Monoclinic C6H6N2OSe2 from first principles

C6H6N2OSe2 was modelled from C6H6N2OS2 (P21) by replacing S by Se.

Method
Our DFT code relaxed the cell in r2SCAN+D3(BJ), with our DFT code's soft PAW datasets, plane waves to 500 eV, Gaussian smearing of 0.02 eV. That geometry also served for the hybrid HSE06+D3(BJ) (our DFT code).

Computing times, on virtual CPUs of a shared AMD EPYC server
Method | k-points | One run
r2SCAN+D3(BJ) (our DFT code) | 3×5×2 | 1.9 min on 1 CPU
r2SCAN+D3(BJ) (VASP) | 3×5×2 | not given
revTPSS (VASP) | 3×5×2 | not given
MN12-SX (VASP) | 2×3×1 | not given
HSE06+D3(BJ) (our DFT code) | 2×4×2 | 2.5 min on 2 CPUs
One run is the wall time to compute the 34-atom cell from scratch, at fixed geometry with those k-points, plus any analysis of its bands, orbitals and charges, which differs between methods. Semilocal runs correct the energies, forces and stresses of HSE06+D3(BJ) (our DFT code) for a coarse k-mesh, and a single run's time leaves them out.

The formation energy's elemental references include diamond-cubic C. The HSE06+D3(BJ) k-mesh is coarse, which can put its gap about 0.05 eV off.

Structure
Monoclinic, P21 (No. 4), with a = 9.183 Å, b = 4.614 Å, c = 10.145 Å, β = 114.2°
H 2a (0.550, 0.146, 0.5211), 2a (0.095, 0.026, 0.0009), 2a (0.251, 0.274, 0.8863), 2a (0.480, 0.216, 0.7151), 2a (0.464, 0.621, 0.0308), 2a (0.298, 0.430, 0.4762)
C 2a (0.219, 0.230, 0.2072), 2a (0.724, 0.815, 0.0014), 2a (0.395, 0.509, 0.0800), 2a (0.341, 0.423, 0.2912), 2a (0.428, 0.563, 0.2235), 2a (0.188, 0.176, 0.0630)
N 2a (0.380, 0.470, 0.4359), 2a (0.029, 0.830, 0.7116)
O 2a (0.204, 0.435, 0.6293)
Se 2a (0.093, 0.024, 0.2861), 2a (0.815, 0.282, 0.3374)

Properties
Method | Band gap (eV) | Formation energy (eV/atom) | Volume per atom (Å³)
r2SCAN+D3(BJ) | 1.31 | −0.002 | 11.53
HSE06+D3(BJ) | 1.93 | n/a | n/a

In r2SCAN+D3(BJ) the gap is indirect; the valence edge is mainly C p, N p and Se p; the conduction edge is mainly Se p and N p. The machine-learned potential SevenNet-l3i5+D3(BJ) has no result, as it relaxes the parent to another structure.

Stability
At 0 K, rVV10 in our DFT code finds no imaginary vibration at the zone centre.